Relaxed structures from a DFT study of Pt on Ga's site in GaAs (F-43m)

They can include metastable forms and reference structures, such as a clean host or a free molecule. Learned potentials proposed many of the starting structures, and made any amorphous part.

A periodic cell (As27Ga26Pt, charge +1), relaxed in r2SCAN:
54
Lattice="-8.502 0 8.502 0 8.502 8.502 -8.502 8.502 0" pbc="T T T"
Ga -2.851 0.086 2.85
Ga -5.683 2.863 2.818
Ga -2.812 5.6 2.816
Ga -8.483 5.728 2.836
Ga -5.569 8.449 2.935
Ga -8.485 11.296 2.852
As -4.25 4.229 4.253
As -7.061 7.069 4.298
As -9.905 9.915 4.291
Ga -5.655 0.088 5.65
Ga -2.92 8.462 5.58
Ga -2.819 2.863 5.682
Ga -5.686 5.601 5.69
Ga -11.332 5.68 5.674
Ga -8.489 8.49 5.696
Ga -5.678 11.35 5.681
As -7.106 4.171 7.101
As -9.903 7.065 7.101
As -4.292 7.074 7.063
As -12.714 9.916 7.099
As -7.09 9.934 7.093
As -9.911 12.786 7.093
Pt -8.498 0.166 8.503
Ga -8.502 5.625 8.501
Ga -14.174 5.729 8.528
Ga -2.827 5.731 8.472
Ga -11.309 8.49 8.514
Ga -5.694 8.491 8.492
Ga -14.162 11.29 8.514
Ga -2.849 11.298 8.478
Ga -8.498 11.363 8.505
As -9.898 4.172 9.9
As -12.706 7.069 9.944
As -7.101 7.066 9.903
As -9.911 9.935 9.912
As -4.286 9.918 9.904
As -12.745 12.766 9.921
As -7.091 12.791 9.916
As -9.875 15.683 9.887
As -15.496 9.752 10.023
Ga -5.675 5.679 11.326
Ga -8.513 8.492 11.309
Ga -11.325 11.35 11.324
As -9.941 7.074 12.71
As -7.1 9.921 12.715
As -9.928 12.774 12.739
As -12.75 9.962 12.755
As -15.579 12.77 12.765
As -12.755 15.584 12.753
Ga -8.531 11.302 14.147
Ga -8.528 5.729 14.171
As -10.004 9.779 15.492
As -12.764 12.773 15.582
As -15.62 15.681 15.626

A periodic cell (As27Ga26Pt, charge +3), relaxed in r2SCAN:
54
Lattice="-8.502 0 8.502 0 8.502 8.502 -8.502 8.502 0" pbc="T T T"
Ga -5.699 5.688 0.025
Ga -5.636 2.862 2.796
Ga -2.874 5.666 2.806
Ga -2.858 0.059 2.892
Ga -0.098 2.861 2.887
Ga -8.439 5.648 2.908
Ga -5.682 8.487 2.877
As -4.255 4.248 4.251
As -7.09 7.083 4.324
As -9.94 9.919 4.32
Ga -5.667 0.062 5.614
Ga -8.42 2.861 5.601
Ga -0.086 5.664 5.603
Ga -2.874 2.861 5.7
Ga -11.334 5.666 5.685
Ga -5.635 5.67 5.688
Ga -8.516 8.512 5.717
Ga -5.688 11.339 5.684
As -7.092 4.252 7.086
As -9.939 7.07 7.105
As -4.224 7.102 7.082
As -12.775 9.902 7.096
As -7.086 9.916 7.107
As -9.914 12.748 7.086
Ga -11.305 2.82 8.509
Ga -5.711 2.819 8.474
Ga -8.506 5.679 8.497
Ga -2.825 5.684 8.475
Ga -11.352 8.504 8.5
Ga -5.664 8.509 8.497
Ga -8.51 11.342 8.502
Pt -8.53 16.955 8.518
As -9.925 4.253 9.908
As -12.79 7.098 9.924
As -7.078 7.074 9.894
As -9.936 9.914 9.899
As -4.236 9.904 9.904
As -12.763 12.737 9.92
As -7.106 12.746 9.924
As -15.675 9.863 9.956
As -9.873 15.587 10.008
Ga -5.69 5.668 11.317
Ga -8.503 8.51 11.279
Ga -11.335 11.334 11.315
As -9.933 7.089 12.682
As -7.076 9.917 12.679
As -15.578 12.736 12.746
As -12.768 9.944 12.752
As -9.952 12.725 12.767
As -12.764 15.544 12.756
Ga -11.339 8.499 14.116
As -9.833 9.868 15.537
As -15.655 15.614 15.526
As -12.767 12.742 15.589

A periodic cell (As27Ga26Pt, charge -1), relaxed in r2SCAN:
54
Lattice="-8.502 0 8.502 0 8.502 8.502 -8.502 8.502 0" pbc="T T T"
Ga -2.856 5.667 2.813
As -4.261 4.231 4.243
As -7.081 7.069 4.237
As -9.9 9.918 4.227
Ga -2.868 2.785 5.649
Ga -0.029 5.632 5.652
Ga -5.669 5.665 5.67
Ga -8.5 8.488 5.65
As -7.097 4.244 7.08
As -9.931 7.09 7.08
As -4.226 7.074 7.072
As -12.802 9.908 7.105
As -7.079 9.906 7.071
As -9.944 12.696 7.057
Pt -8.504 0.037 8.501
Ga -5.705 2.845 8.549
Ga -8.512 5.667 8.493
Ga -11.371 8.486 8.504
Ga -5.652 8.486 8.484
Ga -8.512 11.312 8.493
Ga -11.312 14.15 8.488
Ga -5.713 14.152 8.491
As -9.802 15.519 9.832
As -9.925 4.245 9.909
As -12.8 7.075 9.915
As -7.091 7.089 9.908
As -15.611 9.902 9.936
As -9.943 9.906 9.917
As -4.222 9.91 9.884
As -7.082 12.702 9.926
As -12.756 12.767 9.922
Ga -8.463 2.862 11.326
Ga -5.663 5.684 11.334
Ga -14.2 8.544 11.327
Ga -8.523 8.487 11.336
Ga -11.361 11.331 11.344
Ga -5.657 11.292 11.333
Ga -8.497 14.138 11.332
Ga -11.258 17.001 11.258
As -9.942 7.069 12.75
As -12.758 9.901 12.749
As -15.572 12.768 12.749
As -9.947 12.767 12.744
As -12.761 15.629 12.745
As -7.122 9.918 12.759
Ga -11.319 8.546 14.169
Ga -5.767 8.498 14.229
Ga -14.159 11.331 14.15
Ga -8.562 11.357 14.168
Ga -11.358 14.185 14.155
As -9.906 9.897 15.567
As -12.764 12.767 15.57
As -15.727 15.517 15.654
Ga -11.316 11.345 16.938

A periodic cell (As27Ga26Pt, charge -1, atomic moments summing to 1.3 μB), relaxed in r2SCAN:
54
Lattice="-8.502 0 8.502 0 8.502 8.502 -8.502 8.502 0" pbc="T T T"
Ga -2.822 0.009 2.825
Ga -2.815 5.632 2.816
Ga -8.525 5.712 2.817
Ga -5.624 8.494 2.879
As -4.25 4.24 4.252
As -7.072 7.071 4.266
As -9.912 9.919 4.264
Ga -2.875 8.497 5.626
Ga -5.68 0.01 5.677
Ga -5.685 5.632 5.688
Ga -8.495 8.493 5.673
Ga -11.324 11.347 5.681
As -7.095 4.19 7.093
As -9.911 7.069 7.094
As -4.262 7.074 7.076
As -12.743 9.918 7.091
As -7.085 9.925 7.089
As -9.913 12.781 7.089
Pt -8.507 0.174 8.499
Ga -8.502 5.626 8.502
Ga -14.191 5.713 8.481
Ga -2.809 5.715 8.521
Ga -11.332 8.493 8.508
Ga -5.671 8.494 8.498
Ga -14.169 11.299 8.545
Ga -8.5 11.357 8.504
As -9.908 4.19 9.91
As -12.738 7.072 9.931
As -7.092 7.069 9.911
As -9.916 9.925 9.918
As -4.257 9.919 9.914
As -12.744 12.766 9.918
As -7.087 12.783 9.919
As -9.867 15.659 9.88
As -15.522 9.845 9.99
Ga -8.507 8.494 11.331
Ga -16.959 11.3 11.341
Ga -11.338 11.345 11.339
Ga -5.679 11.345 11.323
Ga -14.168 14.166 11.338
As -9.928 7.073 12.74
As -7.091 9.92 12.743
As -9.92 12.767 12.742
As -12.752 9.931 12.754
As -15.586 12.766 12.764
As -12.753 15.59 12.753
Ga -8.481 5.715 14.191
Ga -14.166 11.345 14.168
Ga -8.553 11.304 14.16
Ga -11.339 14.165 14.167
As -9.987 9.862 15.513
As -12.762 12.768 15.588
As -15.63 15.66 15.636
Ga -11.34 11.303 16.954

A periodic cell (As27Ga26Pt, charge -3), relaxed in r2SCAN:
54
Lattice="-8.502 0 8.502 0 8.502 8.502 -8.502 8.502 0" pbc="T T T"
As -7.09 7.088 4.224
As -9.929 9.921 4.24
As -4.251 4.266 4.251
Ga -8.503 8.501 5.65
Ga -5.682 5.689 5.68
Ga -11.321 11.353 5.683
As -7.081 4.218 7.082
As -9.919 7.074 7.084
As -4.224 7.087 7.092
As -12.765 9.923 7.075
As -7.083 9.923 7.084
As -9.913 12.8 7.093
Pt -8.505 0.016 8.504
Ga -8.502 5.634 8.501
Ga -11.352 8.502 8.5
Ga -5.651 8.502 8.503
Ga -8.502 11.365 8.502
Ga -14.191 11.3 8.569
Ga -11.303 14.209 8.583
As -9.92 4.218 9.923
As -12.778 7.088 9.913
As -7.085 7.076 9.919
As -15.622 9.88 9.884
As -9.919 9.923 9.921
As -4.236 9.921 9.929
As -12.758 12.749 9.914
As -7.089 12.802 9.912
As -9.89 15.651 9.897
Ga -11.323 5.688 11.321
Ga -14.202 8.573 11.302
Ga -16.938 11.296 11.316
Ga -5.683 11.352 11.317
Ga -14.171 14.138 11.339
Ga -8.579 14.21 11.301
Ga -11.33 16.939 11.332
Ga -8.501 8.502 11.354
Ga -11.356 11.342 11.36
As -15.596 12.748 12.749
As -9.913 7.088 12.78
As -12.751 9.896 12.755
As -7.072 9.921 12.766
As -9.904 12.744 12.758
As -12.753 15.552 12.754
Ga -14.147 11.342 14.148
Ga -11.302 8.573 14.205
Ga -8.568 11.293 14.193
Ga -11.336 14.131 14.166
Ga -16.926 14.21 14.205
Ga -14.176 16.939 14.176
As -9.88 9.878 15.625
As -12.746 12.746 15.598
As -15.614 15.653 15.615
Ga -11.312 11.298 16.936
Ga -14.203 14.211 16.923

A periodic cell (As27Ga26Pt, charge -2, atomic moments summing to 0.7 μB), relaxed in r2SCAN:
54
Lattice="-8.502 0 8.502 0 8.502 8.502 -8.502 8.502 0" pbc="T T T"
As -4.258 4.237 4.238
As -7.089 7.069 4.222
As -9.915 9.911 4.223
Ga -8.502 8.487 5.642
Ga -5.68 5.666 5.665
Ga -11.348 11.308 5.657
As -7.09 4.224 7.075
As -9.928 7.074 7.072
As -4.231 7.069 7.073
As -12.785 9.908 7.083
As -7.081 9.907 7.068
As -9.932 12.735 7.068
Pt -8.499 0.057 8.492
Ga -8.509 5.645 8.489
Ga -11.363 8.486 8.494
Ga -5.653 8.486 8.485
Ga -8.509 11.326 8.49
Ga -11.311 14.169 8.525
Ga -14.194 11.322 8.552
As -9.843 15.575 9.842
As -9.923 4.224 9.909
As -12.785 7.07 9.907
As -7.089 7.075 9.908
As -15.597 9.898 9.917
As -9.935 9.906 9.914
As -4.23 9.907 9.899
As -7.086 12.739 9.912
As -12.755 12.754 9.913
Ga -11.338 5.666 11.314
Ga -14.196 8.542 11.31
Ga -8.515 8.486 11.339
Ga -16.951 11.325 11.315
Ga -11.36 11.329 11.347
Ga -5.672 11.309 11.319
Ga -14.166 14.159 11.332
Ga -8.54 14.164 11.303
Ga -11.286 16.96 11.277
As -12.756 9.889 12.745
As -15.584 12.753 12.744
As -9.927 12.751 12.743
As -12.757 15.597 12.742
As -9.926 7.068 12.76
As -7.099 9.91 12.756
Ga -14.153 11.329 14.142
Ga -11.352 14.153 14.149
Ga -11.317 8.544 14.178
Ga -8.565 11.32 14.171
Ga -16.981 14.161 14.178
Ga -14.231 16.96 14.204
As -9.912 9.893 15.576
As -12.757 12.75 15.576
As -15.669 15.57 15.638
Ga -11.319 11.317 16.931
Ga -14.206 14.167 16.955

A periodic cell (As27Ga26Pt, atomic moments summing to 0.7 μB), relaxed in r2SCAN:
54
Lattice="-8.502 0 8.502 0 8.502 8.502 -8.502 8.502 0" pbc="T T T"
Ga -5.692 5.686 0.006
Ga -2.811 0.039 2.8
Ga -2.832 5.624 2.812
Ga -8.496 5.679 2.826
Ga -5.635 8.488 2.877
As -4.259 4.222 4.245
As -7.075 7.062 4.264
As -9.905 9.91 4.256
Ga -2.88 8.494 5.615
Ga -5.713 0.04 5.685
Ga -2.843 2.821 5.664
Ga -5.684 5.623 5.678
Ga -0.026 5.684 5.665
Ga -8.497 8.483 5.67
As -7.109 4.197 7.086
As -9.922 7.072 7.086
As -4.267 7.068 7.063
As -12.758 9.907 7.098
As -7.089 9.916 7.078
As -9.928 12.74 7.074
Pt -8.518 0.117 8.49
Ga -8.513 5.637 8.492
Ga -2.822 5.689 8.477
Ga -11.344 8.482 8.507
Ga -5.68 8.483 8.483
Ga -14.185 11.313 8.526
Ga -8.509 11.333 8.496
As -9.917 4.197 9.898
As -12.752 7.065 9.929
As -7.102 7.071 9.9
As -9.931 9.916 9.911
As -4.261 9.91 9.888
As -7.089 12.743 9.918
As -12.754 12.763 9.917
As -9.845 15.601 9.859
As -15.548 9.823 9.976
Ga -5.676 5.676 11.326
Ga -8.523 8.484 11.317
Ga -16.98 11.319 11.334
Ga -11.348 11.336 11.328
Ga -5.676 11.322 11.324
As -9.944 7.067 12.727
As -12.761 9.927 12.746
As -7.117 9.914 12.734
As -9.942 12.768 12.733
As -12.764 15.602 12.745
As -15.584 12.764 12.754
Ga -8.556 11.324 14.148
Ga -14.175 11.337 14.162
Ga -11.349 14.178 14.16
As -9.979 9.847 15.511
As -12.772 12.768 15.57
As -15.667 15.601 15.645
Ga -11.347 11.318 16.952

A periodic cell (As27Ga26Pt, charge +2, atomic moments summing to 0.6 μB), relaxed in r2SCAN:
54
Lattice="-8.502 0 8.502 0 8.502 8.502 -8.502 8.502 0" pbc="T T T"
Ga -5.671 5.69 0.032
Ga -5.673 2.864 2.815
Ga -2.851 5.645 2.821
Ga -2.871 0.078 2.873
Ga -0.052 2.83 2.858
Ga -8.47 5.683 2.867
Ga -5.641 8.472 2.885
As -4.258 4.241 4.25
As -7.081 7.082 4.295
As -9.924 9.915 4.299
Ga -5.652 0.078 5.624
Ga -0.057 5.689 5.637
Ga -2.874 8.481 5.618
Ga -2.846 2.864 5.683
Ga -5.665 5.645 5.678
Ga -11.333 5.671 5.682
Ga -8.506 8.495 5.703
Ga -5.686 11.335 5.681
As -7.103 4.229 7.089
As -9.925 7.073 7.099
As -4.27 7.092 7.076
As -12.74 9.909 7.092
As -7.094 9.925 7.095
As -9.916 12.766 7.093
Ga -5.674 2.823 8.467
Ga -8.509 5.66 8.5
Ga -2.847 5.695 8.464
Ga -11.331 8.496 8.508
Ga -5.689 8.498 8.495
Ga -8.509 11.345 8.502
Ga -2.845 11.326 8.521
Pt -8.508 16.995 8.506
As -9.918 4.229 9.909
As -12.748 7.089 9.927
As -7.096 7.076 9.901
As -15.594 9.83 9.947
As -9.927 9.926 9.907
As -4.277 9.913 9.908
As -12.761 12.746 9.928
As -7.103 12.768 9.914
As -9.915 15.62 9.949
Ga -5.691 5.673 11.318
Ga -8.516 8.498 11.298
Ga -11.334 11.334 11.323
As -9.939 7.087 12.709
As -7.097 9.917 12.704
As -12.763 9.946 12.752
As -15.582 12.747 12.753
As -9.941 12.746 12.754
As -12.762 15.556 12.753
Ga -8.477 11.331 14.14
As -9.922 9.838 15.562
As -12.762 12.749 15.577
As -15.597 15.622 15.569

A periodic cell (As64Ga63Pt, charge +1), relaxed in r2SCAN:
128
Lattice="-11.336 0 11.336 0 11.336 11.336 -11.336 11.336 0" pbc="T T T"
Ga -5.675 5.677 0.001
Ga -2.836 0.065 2.835
Ga -2.819 5.628 2.817
Ga -8.507 5.683 2.83
Ga -5.645 8.475 2.841
Ga -11.312 8.564 2.826
Ga -11.32 14.128 2.835
Ga -8.4 11.317 2.94
As -4.249 4.24 4.247
As -7.081 7.075 4.256
As -9.893 9.918 4.288
As -12.741 12.752 4.279
Ga -2.842 8.476 5.644
Ga -5.672 0.04 5.666
Ga -2.833 2.848 5.68
Ga -11.337 5.677 5.661
Ga -5.669 5.655 5.667
Ga -0.005 5.676 5.672
Ga -14.167 8.517 5.671
Ga -8.495 8.475 5.693
Ga -11.323 11.33 5.694
Ga -5.669 11.318 5.668
Ga -8.495 14.176 5.683
As -7.09 4.24 7.087
As -9.922 7.063 7.101
As -4.257 7.076 7.079
As -12.748 9.914 7.098
As -7.09 9.913 7.09
As -15.576 12.753 7.096
As -9.914 12.763 7.096
As -12.75 15.596 7.093
Ga -2.934 11.329 8.398
Ga -8.506 0.066 8.498
Ga -5.658 2.847 8.502
Ga -8.521 5.628 8.516
Ga -2.832 5.683 8.504
Ga -17.002 8.518 8.507
Ga -11.334 8.49 8.511
Ga -5.69 8.477 8.495
Ga -14.16 11.335 8.513
Ga -8.507 11.331 8.506
Ga -11.334 14.18 8.509
Ga -5.685 14.177 8.493
As -9.942 4.194 9.935
As -12.752 7.07 9.921
As -7.104 7.064 9.918
As -15.576 9.914 9.925
As -9.924 9.915 9.921
As -4.283 9.926 9.89
As -18.396 12.751 9.931
As -12.75 12.762 9.922
As -7.098 12.764 9.912
As -15.58 15.596 9.922
As -9.918 15.609 9.916
As -12.751 18.446 9.92
Pt -11.339 0.168 11.332
Ga -11.338 5.647 11.334
Ga -5.666 5.675 11.329
Ga -14.162 8.49 11.338
Ga -8.514 8.49 11.331
Ga -2.817 8.572 11.303
Ga -16.981 11.33 11.349
Ga -11.338 11.337 11.335
Ga -5.694 11.332 11.321
Ga -2.836 14.129 11.312
Ga -14.164 14.18 11.338
Ga -8.511 14.181 11.332
Ga -11.336 17.024 11.337
Ga -19.854 8.567 11.364
Ga -19.847 14.121 11.35
As -12.735 4.194 12.733
As -9.925 7.07 12.747
As -12.751 9.915 12.748
As -7.1 9.915 12.743
As -9.926 12.763 12.746
As -4.277 12.753 12.737
As -7.094 15.598 12.748
As -15.573 18.46 12.743
As -12.695 21.355 12.709
As -15.57 7.063 12.751
As -18.387 9.92 12.781
As -21.177 12.605 12.843
As -15.578 12.763 12.758
As -18.424 15.575 12.763
As -12.757 15.609 12.753
As -9.922 18.448 12.753
Ga -8.502 5.669 14.169
Ga -11.341 8.49 14.158
Ga -5.675 8.518 14.161
Ga -14.167 11.332 14.164
Ga -8.516 11.336 14.156
Ga -16.99 14.175 14.177
Ga -11.34 14.182 14.161
Ga -5.681 14.184 14.165
Ga -14.167 17.034 14.163
As -12.753 7.064 15.568
As -15.582 9.913 15.581
As -9.928 9.915 15.571
As -18.373 12.775 15.636
As -12.761 12.764 15.573
As -7.099 12.755 15.571
As -21.244 15.58 15.588
As -15.584 15.617 15.58
As -9.925 15.598 15.577
As -18.425 18.433 15.582
As -12.75 18.456 15.573
As -15.583 21.263 15.579
Ga -8.51 8.518 16.996
Ga -11.351 11.332 16.976
Ga -14.18 14.178 16.986
Ga -8.506 14.185 16.989
Ga -17.007 17.024 17.001
As -12.782 9.924 18.385
As -15.638 12.777 18.369
As -9.935 12.756 18.391
As -18.427 15.617 18.425
As -12.768 15.585 18.413
As -15.589 18.433 18.42
As -21.263 18.458 18.434
As -18.431 21.263 18.427
Ga -11.368 8.568 19.848
Ga -11.362 14.134 19.828
Ga -19.845 17.035 19.842
Ga -14.175 17.006 19.833
As -12.834 12.626 21.164
As -15.591 15.581 21.242
As -18.438 18.458 21.261
As -21.306 21.354 21.306

A periodic cell (As64Ga63Pt, charge -1), relaxed in r2SCAN:
128
Lattice="-11.336 0 11.336 0 11.336 11.336 -11.336 11.336 0" pbc="T T T"
Ga -14.062 11.337 2.749
Ga -11.319 8.47 2.847
As -4.246 4.246 4.246
As -9.907 9.917 4.244
As -12.723 12.766 4.233
As -7.087 7.08 4.251
Ga -5.669 0.004 5.668
Ga -5.67 5.662 5.667
Ga -14.169 8.509 5.662
Ga -8.502 8.508 5.67
Ga -11.327 11.331 5.653
Ga -14.164 14.155 5.653
As -7.093 4.246 7.09
As -9.919 7.085 7.085
As -4.252 7.08 7.083
As -12.752 9.926 7.081
As -7.07 9.92 7.082
As -15.594 12.752 7.089
As -9.912 12.752 7.078
As -12.751 15.576 7.072
Ga -14.178 5.689 8.494
Ga -8.51 5.666 8.514
Ga -17.021 8.512 8.507
Ga -11.336 8.506 8.499
Ga -5.65 8.514 8.513
Ga -0.019 8.468 8.485
Ga -14.174 11.333 8.504
Ga -8.491 11.337 8.495
Ga -17.037 14.149 8.518
Ga -11.33 14.167 8.496
Ga -14.186 16.972 8.492
As -9.929 4.249 9.923
As -12.753 7.097 9.921
As -7.078 7.089 9.92
As -15.6 9.927 9.925
As -9.915 9.924 9.917
As -4.211 9.927 9.912
As -12.755 12.755 9.919
As -7.07 12.752 9.914
As -15.608 15.571 9.923
As -9.914 15.586 9.915
As -12.769 18.381 9.897
As -18.468 12.753 9.952
Pt -11.33 0.057 11.339
Ga -11.336 5.671 11.337
Ga -14.178 8.506 11.335
Ga -8.495 8.507 11.337
Ga -17.035 11.331 11.349
Ga -11.337 11.336 11.336
Ga -5.639 11.331 11.324
Ga -14.18 14.165 11.342
Ga -8.493 14.166 11.329
Ga -17.002 17.01 11.345
Ga -11.337 16.999 11.336
Ga -14.125 19.837 11.331
Ga -8.548 19.837 11.336
Ga -19.881 14.178 11.393
As -12.744 4.249 12.75
As -7.073 9.928 12.748
As -4.206 12.754 12.721
As -7.066 15.573 12.749
As -15.577 18.432 12.749
As -12.605 21.2 12.678
As -15.596 7.089 12.752
As -9.918 7.096 12.752
As -18.464 9.927 12.759
As -12.758 9.924 12.755
As -21.287 12.757 12.791
As -15.602 12.752 12.758
As -9.918 12.756 12.753
As -18.421 15.606 12.764
As -12.76 15.586 12.756
As -9.905 18.383 12.772
Ga -14.165 5.666 14.157
Ga -8.492 5.691 14.18
Ga -17.025 8.515 14.158
Ga -11.336 8.506 14.173
Ga -5.652 8.513 14.165
Ga -14.182 11.337 14.177
Ga -8.5 11.333 14.167
Ga -19.86 11.393 14.175
Ga -22.623 14.213 14.181
Ga -17.015 14.178 14.181
Ga -11.343 14.167 14.176
Ga -5.638 14.15 14.153
Ga -14.175 17.01 14.175
Ga -8.49 16.973 14.178
As -12.755 7.085 15.586
As -15.604 9.92 15.59
As -9.921 9.926 15.59
As -18.412 12.76 15.601
As -12.76 12.752 15.594
As -7.08 12.752 15.583
As -21.237 15.624 15.609
As -15.591 15.595 15.588
As -9.923 15.577 15.599
As -18.409 18.448 15.59
As -12.758 18.417 15.598
As -15.546 21.277 15.551
Ga -11.332 5.675 17.006
Ga -14.173 8.508 17
Ga -8.504 8.51 17.009
Ga -11.347 11.331 17.019
Ga -17.003 11.362 17.005
Ga -19.827 14.18 17.002
Ga -14.18 14.179 17.008
Ga -8.511 14.155 17.017
Ga -17.003 17.016 17.005
Ga -11.343 17.01 17.002
As -12.766 9.916 18.427
As -15.594 12.759 18.409
As -9.95 12.765 18.439
As -18.416 15.596 18.422
As -12.769 15.621 18.402
As -21.25 18.416 18.409
As -15.597 18.446 18.42
As -18.463 21.277 18.457
Ga -14.147 11.393 19.835
Ga -16.992 14.179 19.829
Ga -11.387 14.207 19.832
Ga -19.833 17.01 19.833
Ga -8.611 11.336 19.923
As -12.721 12.752 21.226
As -15.586 15.605 21.247
As -18.43 18.432 21.258
As -21.405 21.196 21.326
Ga -14.128 14.177 22.615
Ga -17.007 17.01 22.66

A periodic cell (As64Ga63Pt, charge -2, atomic moments summing to 0.7 μB), relaxed in r2SCAN:
128
Lattice="-11.336 0 11.336 0 11.336 11.336 -11.336 11.336 0" pbc="T T T"
As -4.247 4.25 4.246
As -7.09 7.088 4.247
As -9.919 9.921 4.223
As -12.738 12.758 4.222
Ga -11.332 11.334 5.64
Ga -5.67 5.669 5.667
Ga -8.516 8.518 5.658
Ga -14.157 14.155 5.652
As -7.091 4.25 7.089
As -9.921 7.082 7.08
As -4.25 7.088 7.087
As -12.752 9.923 7.077
As -7.076 9.923 7.077
As -15.592 12.754 7.084
As -9.918 12.752 7.075
As -12.751 15.587 7.075
Ga -8.519 5.658 8.518
Ga -11.34 8.5 8.497
Ga -5.657 8.519 8.515
Ga -14.175 11.331 8.5
Ga -8.494 11.341 8.495
Ga -17.026 14.153 8.518
Ga -11.33 14.173 8.495
Ga -14.167 16.999 8.507
As -9.925 4.231 9.925
As -12.753 7.084 9.921
As -7.08 7.083 9.92
As -15.598 9.923 9.921
As -9.916 9.92 9.916
As -4.22 9.921 9.919
As -18.456 12.754 9.934
As -12.755 12.756 9.918
As -7.073 12.752 9.918
As -15.6 15.586 9.921
As -9.918 15.594 9.917
As -12.76 18.422 9.912
Pt -11.332 0.076 11.335
Ga -11.337 5.65 11.337
Ga -14.177 8.5 11.332
Ga -8.497 8.5 11.34
Ga -17.036 11.334 11.341
Ga -11.337 11.336 11.336
Ga -5.638 11.333 11.331
Ga -14.179 14.173 11.343
Ga -8.495 14.173 11.329
Ga -11.337 17.021 11.336
Ga -19.86 14.167 11.397
Ga -17.001 17.01 11.354
Ga -14.141 19.849 11.369
As -12.748 4.231 12.748
As -4.218 12.754 12.739
As -12.67 21.256 12.678
As -15.594 7.083 12.752
As -9.92 7.084 12.752
As -18.455 9.922 12.753
As -12.757 9.92 12.756
As -7.076 9.923 12.751
As -21.262 12.751 12.759
As -15.6 12.752 12.754
As -9.918 12.757 12.754
As -18.413 15.604 12.76
As -12.756 15.594 12.755
As -7.074 15.587 12.75
As -15.589 18.424 12.755
As -9.915 18.424 12.758
Ga -11.369 19.846 14.146
Ga -14.102 22.638 14.107
Ga -14.156 5.659 14.153
Ga -17.019 8.519 14.155
Ga -11.333 8.5 14.175
Ga -14.18 11.341 14.178
Ga -8.499 11.332 14.172
Ga -19.857 11.393 14.156
Ga -22.613 14.173 14.157
Ga -17.015 14.177 14.181
Ga -11.344 14.173 14.176
Ga -5.649 14.154 14.153
Ga -19.83 17.009 14.179
Ga -14.179 17.012 14.18
Ga -8.509 16.999 14.163
Ga -16.995 19.837 14.175
As -12.753 7.082 15.591
As -15.598 9.922 15.595
As -9.921 9.923 15.595
As -18.414 12.756 15.596
As -12.755 12.752 15.597
As -7.083 12.755 15.588
As -21.248 15.608 15.599
As -15.588 15.587 15.589
As -9.923 15.588 15.597
As -18.416 18.431 15.591
As -12.756 18.422 15.591
As -15.57 21.268 15.571
Ga -14.159 8.518 17.013
Ga -11.342 11.333 17.032
Ga -17.004 11.367 17.004
Ga -19.828 14.177 16.995
Ga -14.179 14.176 17.015
Ga -8.518 14.155 17.02
Ga -22.654 17.01 17.007
Ga -17.004 17.005 17.005
Ga -11.357 17.009 17.001
Ga -19.834 19.836 17.011
Ga -14.175 19.836 16.996
Ga -17.005 22.663 17.004
As -12.755 9.92 18.448
As -15.594 12.754 18.414
As -9.934 12.756 18.45
As -18.419 15.587 18.421
As -12.759 15.604 18.412
As -21.252 18.421 18.416
As -15.59 18.429 18.419
As -18.438 21.268 18.437
Ga -16.993 14.176 19.829
Ga -19.829 17.011 19.829
Ga -14.178 17.006 19.831
Ga -17.014 19.836 19.833
Ga -14.152 11.392 19.853
Ga -11.396 14.168 19.855
Ga -22.641 19.843 19.859
Ga -19.907 22.636 19.901
As -12.747 12.747 21.254
As -15.594 15.603 21.25
As -18.418 18.422 21.252
As -21.339 21.251 21.327
Ga -14.148 14.165 22.612
Ga -19.868 19.848 22.637
Ga -17.007 17.009 22.652
